Relaxed structures: HfWS4

Films of HfWS4 were cut with (001) or (100) faces. Each has the bulk's composition, and bare surfaces. Indices refer to the conventional cell of the ordered crystal (P21). The in-plane lattice was held at the bulk's, and all atoms relaxed.

The (001) surface of HfWS4 (P21), 11.7 Å film, relaxed in PBEsol (VASP):
24
Lattice="5.7051 0 0 0 6.2413 0 0 0 24.2683" pbc="T T F"
S 0.577 2.828 6.406
Hf 4.166 3.341 7.361
S 3.001 1.29 7.73
S 2.254 4.841 7.81
W 1.283 2.802 8.759
S 0.061 0.694 9.327
S 4.888 3.771 9.519
W 3.677 5.886 9.528
S 2.634 1.676 10.527
S 1.924 4.415 10.55
Hf 0.854 0.221 11.716
S 4.202 5.682 11.954
S 5.542 2.561 12.315
Hf 3.186 3.341 12.553
S 2.116 1.294 13.719
S 1.405 4.797 13.742
S 4.856 0.65 14.749
W 0.362 2.765 14.74
S 3.978 3.815 14.941
W 2.756 5.923 15.51
S 1.785 1.721 16.459
S 1.038 4.41 16.539
Hf 5.578 0.221 16.908
S 3.462 5.949 17.863
